Computed properties of Rh3Ni4 (C2/m)

The starting structure is a calculated one from the Alexandria database (agm005533740).

Method
VASP relaxed the cell in r2SCAN, with PBE PAW potentials (Ni, Rh_pv), a 450 eV cutoff, Gaussian smearing of 0.1 eV. That geometry also served for PBEsol+SOC (VASP). A copy was also relaxed with PBEsol (VASP) and the machine-learned potential PET-OMat-S.

Computing times, on virtual CPUs of a shared Intel Xeon server
Method | k-points | One run
r2SCAN (VASP) | 11×11×6 | not given
r2SCAN (GPAW) | 11×11×6 | 24 min on 8 CPUs
PBEsol (VASP) | 11×11×6 | not given
PBEsol+SOC (VASP) | 11×11×6 | not given
mBEEF (VASP) | 11×11×6 | not given
LAK (VASP) | 11×11×6 | not given
PET-OMat-S | n/a | under 1 s on 1 CPU
PBEsol+DMFT (w2dynamics) | 10×10×6 | not given
One run is the wall time to compute the 7-atom cell from scratch, at fixed geometry with those k-points, plus any analysis of its bands, orbitals and charges, which differs between methods. DMFT's k-points and times are for primitive cells, which can have fewer atoms, and one run covers its bands and all the iterations of its loop.

The properties listed below are for a state with no moment on Ni. The density of states is a broadened average over interpolated bands, and can be 20% or more from the value at the Fermi level itself.

Structure
{"space_group": "C2/m (No. 12)", "abc_angstrom": [7.966, 3.657, 5.83], "angles": [90, 99.74, 90], "sites": [["Ni", "4i", 0.1444, 0, 0.4292], ["Ni", "4i", 0.7154, 0, 0.1476], ["Rh", "2a", 0, 0, 0], ["Rh", "4i", 0.4259, 0, 0.2878]]}

Stability
At 0 K, PET-OMat-S finds no imaginary vibration in a supercell of 56 atoms. In r2SCAN it is unstable against its elements.

Properties
Property | r2SCAN | PBEsol | PBEsol+SOC | PET-OMat-S
Formation energy (eV/atom) | 0.071 | 0.043 | n/a | 0.035
Volume per atom (Å³) | 11.95 | 11.78 | n/a | 12.29
Bulk modulus (GPa) | n/a | n/a | n/a | 198
Density of states at E_F (states/eV per atom) | 1.70 | 1.84 | 1.87 | n/a

It has no band gap in r2SCAN, and the states at the Fermi level are mainly Ni d and Rh d. Dynamical mean-field theory (PBEsol+DMFT in w2dynamics; U = 8.5 eV and J = 0.93 eV on Ni d; U = 4.5 eV and J = 0.67 eV on Rh d) describes the paramagnet at 600 K. Such results depend on U and J. The paramagnet is a Fermi liquid. It has a mass enhancement of 1.6 and no large unscreened d moment.